Relaxed structures: Na6AsBi

In Na6AsBi, every As atom was replaced by P or Sb. Each began in the structure of Na6AsBi, and the atoms and the lattice relaxed within its symmetry.

Na6AsBi (P-6m2), relaxed in PBEsol (VASP):
{"group": "P-6m2", "cell": {"a": 5.234, "c": 9.304}, "sites": [["As", "1a", 0, 0, 0], ["Bi", "1d", "1/3", "2/3", 0.5], ["Na", "1e", "2/3", "1/3", 0], ["Na", "1f", "2/3", "1/3", 0.5], ["Na", "2g", 0, 0, 0.3209], ["Na", "2h", "1/3", "2/3", 0.1605]]}

Na6SbBi (P-6m2), held on the lattice of Na6AsBi, relaxed in PBEsol (VASP):
{"group": "P-6m2", "cell": {"a": 5.234, "c": 9.304}, "sites": [["Bi", "1d", "1/3", "2/3", 0.5], ["Na", "1e", "2/3", "1/3", 0], ["Na", "1f", "2/3", "1/3", 0.5], ["Na", "2g", 0, 0, 0.3311], ["Na", "2h", "1/3", "2/3", 0.1645], ["Sb", "1a", 0, 0, 0]]}
